Relaxed structures: WP2

In WP2, one P atom in 24 (6-fold site) was replaced by N, Cl or Bi. All runs used one cell of 36 atoms, in which the atoms and the lattice relaxed.

WP2 (C2/m), relaxed in HSE03:
{"group": "C2/m", "cell": {"a": 8.455, "b": 3.158, "c": 7.471, "beta": 119.4}, "sites": [["P", "4i", 0.1, 0.5, 0.8994], ["P", "4i", 0.1376, 0, 0.5237], ["W", "4i", 0.1583, 0, 0.2071]]}

N substituting for P (6-fold site) in WP2 (C2/m), 1 in 24, relaxed in r2SCAN:
36
Lattice="0.5598 4.7744 6.4644 0.5598 -4.7744 6.4644 8.431 0 -0.0317" pbc="T T T"
P 2.98 0 0.655
W 0.513 0 1.417
P 1.338 -1.601 3.069
P 5.836 0 3.116
P 1.338 1.601 3.069
P 3.49 -1.579 3.375
P 3.49 1.579 3.375
N 7.552 0 3.453
W 8.367 -1.538 5.025
W 8.367 1.538 5.025
W 4.182 -3.189 5.128
W 4.227 0 5.098
W 4.182 3.189 5.128
P 1.737 -3.178 5.835
P 5.976 -1.602 5.813
P 1.765 0 5.789
P 5.976 1.602 5.813
P 1.737 3.178 5.835
P 7.779 -3.166 7.04
P 7.779 3.166 7.04
P 3.572 -1.592 7.083
P 7.757 0 7.06
P 3.572 1.592 7.083
W 5.388 -3.201 7.8
W 1.13 -1.589 7.769
W 5.346 0 7.794
W 1.13 1.589 7.769
W 5.388 3.201 7.8
P 6.083 -1.593 9.53
P 1.866 0 9.527
P 6.083 1.593 9.53
P 8.233 -1.593 9.809
P 8.233 1.593 9.809
P 4.005 0 9.852
W 8.972 0 11.561
P 6.54 0 12.276

N substituting for P (6-fold site) in WP2 (C2/m), 1 in 24, relaxed in PBEsol:
36
Lattice="0.5574 4.7084 6.4496 0.5574 -4.7084 6.4496 8.4036 0 -0.0323" pbc="T T T"
P 2.95 0 0.667
W 0.504 0 1.417
P 1.332 -1.581 3.067
P 5.814 0 3.108
P 1.332 1.581 3.067
P 3.483 -1.555 3.362
N 7.56 0 3.437
P 3.483 1.555 3.362
W 8.339 -1.511 5.01
W 8.339 1.511 5.01
W 4.168 -3.145 5.118
W 4.214 0 5.088
W 4.168 3.145 5.118
P 1.744 -3.133 5.809
P 5.971 -1.581 5.788
P 1.778 0 5.768
P 5.971 1.581 5.788
P 1.744 3.133 5.809
P 7.737 -3.121 7.032
P 7.737 3.121 7.032
P 3.545 -1.572 7.08
P 7.716 0 7.054
P 3.545 1.572 7.08
W 1.124 -1.566 7.749
W 1.124 1.566 7.749
W 5.367 -3.159 7.782
W 5.326 0 7.773
W 5.367 3.159 7.782
P 6.058 -1.569 9.514
P 1.855 0 9.512
P 6.058 1.569 9.514
P 8.208 -1.568 9.781
P 3.994 0 9.823
P 8.208 1.568 9.781
W 8.942 0 11.537
P 6.53 0 12.238

N substituting for P (6-fold site) in WP2 (C2/m), 1 in 24, relaxed in HSE03:
36
Lattice="0.545 4.7236 6.4565 0.545 -4.7236 6.4565 8.4034 0 -0.0485" pbc="T T T"
P 2.962 0 0.657
W 0.503 0 1.42
P 1.328 -1.583 3.074
P 5.814 0 3.111
P 1.328 1.583 3.074
P 3.47 -1.56 3.354
N 7.534 0 3.434
P 3.47 1.56 3.354
W 8.324 -1.52 4.995
W 8.324 1.52 4.995
W 4.157 -3.154 5.109
W 4.2 0 5.082
W 4.157 3.154 5.109
P 1.725 -3.143 5.814
P 5.949 -1.588 5.785
P 1.754 0 5.766
P 5.949 1.588 5.785
P 1.725 3.143 5.814
P 7.732 -3.132 7.026
P 7.732 3.132 7.026
P 3.541 -1.578 7.08
P 7.712 0 7.051
P 3.541 1.578 7.08
W 5.356 -3.166 7.786
W 1.111 -1.572 7.759
W 5.314 0 7.778
W 1.111 1.572 7.759
W 5.356 3.166 7.786
P 6.047 -1.575 9.519
P 1.844 0 9.522
P 6.047 1.575 9.519
P 8.186 -1.572 9.772
P 3.973 0 9.823
P 8.186 1.572 9.772
W 8.92 0 11.528
P 6.498 0 12.244

N substituting for P (6-fold site) in WP2 (C2/m), 1 in 24, relaxed in HSE06:
36
Lattice="0.5402 4.716 6.4546 0.5402 -4.716 6.4546 8.3964 0 -0.0542" pbc="T T T"
P 2.961 0 0.654
W 0.503 0 1.42
P 1.324 -1.579 3.074
P 5.806 0 3.108
P 1.324 1.579 3.074
P 3.464 -1.558 3.349
P 3.464 1.558 3.349
N 7.526 0 3.43
W 8.313 -1.519 4.988
W 8.313 1.519 4.988
W 4.149 -3.148 5.103
W 4.192 0 5.077
W 4.149 3.148 5.103
P 1.721 -3.137 5.81
P 5.939 -1.586 5.78
P 1.747 0 5.761
P 5.939 1.586 5.78
P 1.721 3.137 5.81
P 7.72 -3.127 7.02
P 7.702 0 7.047
P 7.72 3.127 7.02
P 3.534 -1.575 7.076
P 3.534 1.575 7.076
W 5.347 -3.16 7.781
W 1.106 -1.571 7.757
W 5.305 0 7.774
W 1.106 1.571 7.757
W 5.347 3.16 7.781
P 6.037 -1.573 9.515
P 1.837 0 9.518
P 6.037 1.573 9.515
P 8.173 -1.569 9.762
P 3.963 0 9.816
P 8.173 1.569 9.762
W 8.905 0 11.517
P 6.483 0 12.236

Cl substituting for P (6-fold site) in WP2 (C2/m), 1 in 24, relaxed in r2SCAN:
36
Lattice="0.612 4.8294 6.5109 0.612 -4.8294 6.5109 8.5142 0 0.0305" pbc="T T T"
P 3.031 0 0.642
W 0.609 0 1.386
P 1.398 -1.662 3.101
P 5.32 0 3.059
P 1.398 1.662 3.101
P 3.529 -1.647 3.448
P 3.529 1.647 3.448
Cl 7.663 0 3.46
W 4.292 -3.239 5.181
W 8.576 -1.69 5.237
W 4.278 0 5.196
W 8.576 1.69 5.237
W 4.292 3.239 5.181
P 1.835 -3.25 5.894
P 6.082 -1.619 5.877
P 1.801 0 5.851
P 6.082 1.619 5.877
P 1.835 3.25 5.894
P 7.938 0 7.118
P 7.935 -3.217 7.169
P 3.666 -1.611 7.173
P 3.666 1.611 7.173
P 7.935 3.217 7.169
W 5.45 -3.219 7.862
W 1.22 -1.638 7.861
W 5.466 0 7.851
W 1.22 1.638 7.861
W 5.45 3.219 7.862
P 6.238 -1.602 9.61
P 1.963 0 9.576
P 6.238 1.602 9.61
P 4.132 0 9.934
P 8.395 -1.606 9.962
P 8.395 1.606 9.962
W 9.155 0 11.719
P 6.7 0 12.398

Cl substituting for P (6-fold site) in WP2 (C2/m), 1 in 24, relaxed in PBEsol:
36
Lattice="0.6174 4.7553 6.496 0.6174 -4.7553 6.496 8.4853 0 0.0401" pbc="T T T"
P 3.006 0 0.665
W 0.592 0 1.38
P 1.389 -1.632 3.097
P 5.345 0 3.06
P 1.389 1.632 3.097
P 3.524 -1.622 3.441
Cl 7.65 0 3.427
P 3.524 1.622 3.441
W 4.284 -3.183 5.179
W 8.556 -1.64 5.23
W 4.276 0 5.188
W 8.556 1.64 5.23
W 4.284 3.183 5.179
P 1.832 0 5.833
P 1.849 -3.191 5.871
P 6.087 -1.593 5.86
P 6.087 1.593 5.86
P 1.849 3.191 5.871
P 7.897 0 7.132
P 7.893 -3.162 7.165
P 3.643 -1.583 7.171
P 3.643 1.583 7.171
P 7.893 3.162 7.165
W 5.439 -3.164 7.847
W 1.216 -1.606 7.84
W 5.454 0 7.839
W 1.216 1.606 7.84
W 5.439 3.164 7.847
P 6.221 -1.576 9.599
P 1.965 0 9.568
P 6.221 1.576 9.599
P 4.133 0 9.917
P 8.383 -1.58 9.95
P 8.383 1.58 9.95
W 9.14 0 11.707
P 6.705 0 12.364

Cl substituting for P (6-fold site) in WP2 (C2/m), 1 in 24, relaxed in HSE03:
36
Lattice="0.5876 4.7803 6.4988 0.5876 -4.7803 6.4988 8.4767 0 0.0019" pbc="T T T"
P 3.015 0 0.653
W 0.6 0 1.392
P 1.384 -1.645 3.101
P 5.324 0 3.058
P 1.384 1.645 3.101
P 3.503 -1.631 3.423
Cl 7.622 0 3.401
P 3.503 1.631 3.423
W 4.252 -3.204 5.158
W 8.512 -1.668 5.185
W 4.245 0 5.164
W 8.512 1.668 5.185
W 4.252 3.204 5.158
P 6.042 -1.609 5.838
P 1.782 0 5.839
P 6.042 1.609 5.838
P 1.811 -3.214 5.871
P 1.811 3.214 5.871
P 7.868 -3.179 7.131
P 7.87 0 7.086
P 7.868 3.179 7.131
P 3.618 -1.597 7.16
P 3.618 1.597 7.16
W 5.408 -3.186 7.841
W 1.188 -1.624 7.846
W 5.414 0 7.824
W 1.188 1.624 7.846
W 5.408 3.186 7.841
P 6.175 -1.581 9.588
P 1.919 0 9.567
P 6.175 1.581 9.588
P 8.32 -1.586 9.906
P 4.075 0 9.895
P 8.32 1.586 9.906
W 9.074 0 11.667
P 6.634 0 12.347

Cl substituting for P (6-fold site) in WP2 (C2/m), 1 in 24, relaxed in HSE06:
36
Lattice="0.5771 4.7735 6.4968 0.5771 -4.7735 6.4968 8.4681 0 -0.0109" pbc="T T T"
P 3.011 0 0.65
W 0.601 0 1.394
P 1.379 -1.643 3.1
P 5.32 0 3.053
P 1.379 1.643 3.1
P 3.495 -1.629 3.413
Cl 7.608 0 3.389
P 3.495 1.629 3.413
W 4.239 -3.197 5.15
W 4.239 3.197 5.15
W 8.491 -1.669 5.167
W 4.235 0 5.153
W 8.491 1.669 5.167
P 6.026 -1.607 5.827
P 1.769 0 5.839
P 6.026 1.607 5.827
P 1.799 -3.208 5.867
P 1.799 3.208 5.867
P 7.851 -3.171 7.116
P 7.852 0 7.07
P 7.851 3.171 7.116
P 3.605 -1.593 7.157
P 3.605 1.593 7.157
W 5.393 -3.181 7.834
W 1.177 -1.624 7.845
W 5.394 0 7.818
W 1.177 1.624 7.845
W 5.393 3.181 7.834
P 6.152 -1.579 9.58
P 1.901 0 9.564
P 6.152 1.579 9.58
P 8.295 -1.584 9.889
P 4.055 0 9.888
P 8.295 1.584 9.889
W 9.044 0 11.651
P 6.606 0 12.331

Bi substituting for P (6-fold site) in WP2 (C2/m), 1 in 24, relaxed in r2SCAN:
36
Lattice="0.6212 4.8221 6.5715 0.6212 -4.8221 6.5715 8.5706 0 0.0372" pbc="T T T"
P 3.103 0 0.634
W 0.693 0 1.266
P 1.357 -1.619 3.116
P 5.198 0 3.079
P 1.357 1.619 3.116
P 3.516 -1.663 3.485
Bi 7.616 0 3.463
P 3.516 1.663 3.485
W 4.345 -3.22 5.22
W 4.345 3.22 5.22
W 8.66 -1.681 5.336
W 4.26 0 5.278
W 8.66 1.681 5.336
P 1.89 -3.238 5.924
P 1.824 0 5.916
P 1.89 3.238 5.924
P 6.131 -1.608 5.954
P 6.131 1.608 5.954
P 8.009 -3.216 7.245
P 3.692 -1.608 7.249
P 3.692 1.608 7.249
P 8.009 3.216 7.245
P 8.015 0 7.278
W 5.469 -3.174 7.925
W 5.526 0 7.93
W 5.469 3.174 7.925
W 1.243 -1.602 7.956
W 1.243 1.602 7.956
P 6.297 -1.607 9.694
P 2.014 0 9.69
P 6.297 1.607 9.694
P 4.207 0 10.037
P 8.482 -1.591 10.071
P 8.482 1.591 10.071
W 9.23 0 11.812
P 6.766 0 12.508

Bi substituting for P (6-fold site) in WP2 (C2/m), 1 in 24, relaxed in PBEsol:
36
Lattice="0.6245 4.7549 6.5553 0.6245 -4.7549 6.5553 8.5413 0 0.0442" pbc="T T T"
P 3.082 0 0.65
W 0.688 0 1.267
P 1.348 -1.593 3.113
P 5.17 0 3.074
P 1.348 1.593 3.113
P 3.507 -1.652 3.477
Bi 7.575 0 3.457
P 3.507 1.652 3.477
W 4.34 -3.175 5.214
W 4.34 3.175 5.214
W 8.638 -1.656 5.329
W 4.256 0 5.269
W 8.638 1.656 5.329
P 1.907 -3.191 5.905
P 6.135 -1.583 5.936
P 1.839 0 5.893
P 6.135 1.583 5.936
P 1.907 3.191 5.905
P 7.969 -3.171 7.242
P 3.669 -1.582 7.24
P 3.669 1.582 7.24
P 7.969 3.171 7.242
P 7.977 0 7.271
W 5.459 -3.126 7.906
W 1.241 -1.582 7.932
W 5.512 0 7.913
W 1.241 1.582 7.932
W 5.459 3.126 7.906
P 6.281 -1.584 9.679
P 2.012 0 9.67
P 6.281 1.584 9.679
P 4.206 0 10.013
P 8.467 -1.566 10.051
P 8.467 1.566 10.051
W 9.214 0 11.795
P 6.773 0 12.47

Bi substituting for P (6-fold site) in WP2 (C2/m), 1 in 24, relaxed in HSE03:
36
Lattice="0.6066 4.7737 6.5585 0.6066 -4.7737 6.5585 8.5407 0 0.021" pbc="T T T"
P 3.087 0 0.644
W 0.688 0 1.268
P 1.349 -1.603 3.118
P 5.186 0 3.074
P 1.349 1.603 3.118
Bi 7.582 0 3.429
P 3.495 -1.652 3.464
P 3.495 1.652 3.464
W 4.319 -3.189 5.201
W 4.319 3.189 5.201
W 8.618 -1.662 5.304
W 4.237 0 5.256
W 8.618 1.662 5.304
P 1.878 -3.207 5.904
P 6.105 -1.591 5.923
P 1.812 0 5.893
P 6.105 1.591 5.923
P 1.878 3.207 5.904
P 7.96 -3.181 7.221
P 3.659 -1.592 7.237
P 3.659 1.592 7.237
P 7.96 3.181 7.221
P 7.966 0 7.26
W 5.437 -3.145 7.905
W 1.222 -1.588 7.943
W 5.493 0 7.907
W 1.222 1.588 7.943
W 5.437 3.145 7.905
P 6.256 -1.59 9.674
P 1.99 0 9.678
P 6.256 1.59 9.674
P 8.429 -1.573 10.027
P 4.173 0 10.002
P 8.429 1.573 10.027
W 9.172 0 11.77
P 6.725 0 12.457

Bi substituting for P (6-fold site) in WP2 (C2/m), 1 in 24, relaxed in HSE06:
36
Lattice="0.5972 4.7661 6.5576 0.5972 -4.7661 6.5576 8.5333 0 0.0095" pbc="T T T"
P 3.082 0 0.638
W 0.686 0 1.267
P 1.345 -1.599 3.118
P 5.181 0 3.073
P 1.345 1.599 3.118
Bi 7.572 0 3.408
P 3.488 -1.648 3.457
P 3.488 1.648 3.457
W 4.307 -3.183 5.194
W 4.227 0 5.25
W 4.307 3.183 5.194
W 8.602 -1.653 5.289
W 8.602 1.653 5.289
P 1.865 -3.201 5.899
P 6.09 -1.586 5.912
P 1.803 0 5.895
P 6.09 1.586 5.912
P 1.865 3.201 5.899
P 7.945 -3.173 7.208
P 3.648 -1.589 7.237
P 3.648 1.589 7.237
P 7.945 3.173 7.208
P 7.952 0 7.254
W 5.423 -3.145 7.901
W 1.211 -1.586 7.944
W 5.477 0 7.903
W 1.211 1.586 7.944
W 5.423 3.145 7.901
P 6.237 -1.589 9.668
P 1.977 0 9.679
P 6.237 1.589 9.668
P 8.408 -1.572 10.014
P 4.157 0 9.995
P 8.408 1.572 10.014
W 9.147 0 11.755
P 6.702 0 12.444
